Computed properties of CoIrPt2Cu2 (Cm)

This crystal was derived from CoPtCu (C2/m; itself made from Cu by substitution) by making a 2 + 2 superlattice of Co and Ir (001) planes ({101} on the underlying tetragonal axes).

VASP relaxed the cell in PBEsol, with PBE PAW potentials (Co, Cu, Ir, Pt), a 500 eV cutoff, Gaussian smearing of 0.1 eV. A copy was also relaxed with the machine-learned potential MACE-MPA-0.

Computing times, on virtual CPUs of a shared Intel Xeon server
Method | k-points | One run
PBEsol (VASP) | 12×12×3 | not given
MACE-MPA-0 | n/a | under 1 s on 1 CPU
PBEsol+DMFT (w2dynamics) | 14×14×4 | 25 min on 16 CPUs
One run is the wall time to compute the 12-atom cell from scratch, at fixed geometry with those k-points, plus any analysis of its bands, orbitals and charges, which differs between methods. DMFT's k-points and times are for primitive cells, which can have fewer atoms, and one run covers its bands and all the iterations of its loop.

The spins were started parallel, and another order may lie lower. The k-mesh alone can make changes of about 3% in the density of states, so its trend here is hardly resolved.

Property | Method and value
Formation energy (eV/atom) | PBEsol gives 0.028, MACE-MPA-0 gives 0.008
Spin moment per atom (μB) | PBEsol gives 0.34
Volume per atom (Å³) | PBEsol gives 13.13, MACE-MPA-0 gives 13.69
Bulk modulus (GPa) | MACE-MPA-0 gives 210

It has no band gap in PBEsol, and the states at the Fermi level are mainly Co d, Ir d and Pt d. Dynamical mean-field theory (PBEsol+DMFT in w2dynamics; U = 7.3 eV and J = 0.88 eV on Co d) describes the paramagnet at 600 K. Such results depend on U and J. The paramagnet is a metal whose quasiparticles are damped, so its mass enhancement is rough. It has a mass enhancement of 2.5 and unscreened d moments of up to 1.5 μB.

At 0 K, MACE-MPA-0 finds no imaginary vibration in a supercell of 48 atoms. In PBEsol it is unstable against its elements.

data_CoIrPt2Cu2
_symmetry_space_group_name_H-M 'Cm'
_symmetry_Int_Tables_number 8
_cell_length_a 11.616
_cell_length_b 2.665
_cell_length_c 10.413
_cell_angle_alpha 90
_cell_angle_beta 102.24
_cell_angle_gamma 90
loop_
_atom_site_label
_atom_site_fract_x
_atom_site_fract_y
_atom_site_fract_z
Ir1 0.0012 0 0.9957
Co1 0.9986 0 0.5063
Ir2 0.0015 0 0.2537
Co2 0.9976 0 0.7435
Cu1 0.3349 0 0.0824
Cu2 0.3346 0 0.5851
Cu3 0.6647 0 0.4195
Cu4 0.6653 0 0.9122
Pt1 0.6693 0 0.1643
Pt2 0.657 0 0.6621
Pt3 0.3394 0 0.3446
Pt4 0.336 0 0.8306